Relaxed structures: FePtNi6

Biaxial strain was applied to FePtNi6 in the (111) plane. Positive strain is tensile. The atoms and the rest of the lattice relaxed, so that the only stress is the imposed one.

FePtNi6 (Fm-3m), spin-polarized, relaxed in PBE (Quantum ESPRESSO):
{"group": "Fm-3m", "cell": {"a": 7.21}, "sites": [["Fe", "4b", 0, 0, 0.5], ["Ni", "24d", 0, 0.25, 0.25], ["Pt", "4a", 0, 0, 0]]}

FePtNi6 (Fm-3m), -2% biaxial strain in the (111) plane, spin-polarized, relaxed in PBE (Quantum ESPRESSO):
{"group": "R-3m", "cell": {"a": 4.996, "c": 12.649}, "sites": [["Fe", "3b", 0, 0, 0.5], ["Ni", "9d", 0, 0.5, 0.5], ["Ni", "9e", 0, 0.5, 0], ["Pt", "3a", 0, 0, 0]]}

FePtNi6 (Fm-3m), -1% biaxial strain in the (111) plane, spin-polarized, relaxed in PBE (Quantum ESPRESSO):
{"group": "R-3m", "cell": {"a": 5.047, "c": 12.568}, "sites": [["Fe", "3b", 0, 0, 0.5], ["Ni", "9d", 0, 0.5, 0.5], ["Ni", "9e", 0, 0.5, 0], ["Pt", "3a", 0, 0, 0]]}

FePtNi6 (Fm-3m), +1% biaxial strain in the (111) plane, spin-polarized, relaxed in PBE (Quantum ESPRESSO):
{"group": "R-3m", "cell": {"a": 5.149, "c": 12.41}, "sites": [["Fe", "3b", 0, 0, 0.5], ["Ni", "9d", 0, 0.5, 0.5], ["Ni", "9e", 0, 0.5, 0], ["Pt", "3a", 0, 0, 0]]}

FePtNi6 (Fm-3m), +2% biaxial strain in the (111) plane, spin-polarized, relaxed in PBE (Quantum ESPRESSO):
{"group": "R-3m", "cell": {"a": 5.2, "c": 12.332}, "sites": [["Fe", "3b", 0, 0, 0.5], ["Ni", "9d", 0, 0.5, 0.5], ["Ni", "9e", 0, 0.5, 0], ["Pt", "3a", 0, 0, 0]]}

FePtNi6 (Fm-3m), +2% biaxial strain in the (111) plane, other dimensions held, spin-polarized, relaxed in PBE (Quantum ESPRESSO):
{"group": "R-3m", "cell": {"a": 5.2, "c": 12.488}, "sites": [["Fe", "3b", 0, 0, 0.5], ["Ni", "9d", 0, 0.5, 0.5], ["Ni", "9e", 0, 0.5, 0], ["Pt", "3a", 0, 0, 0]]}
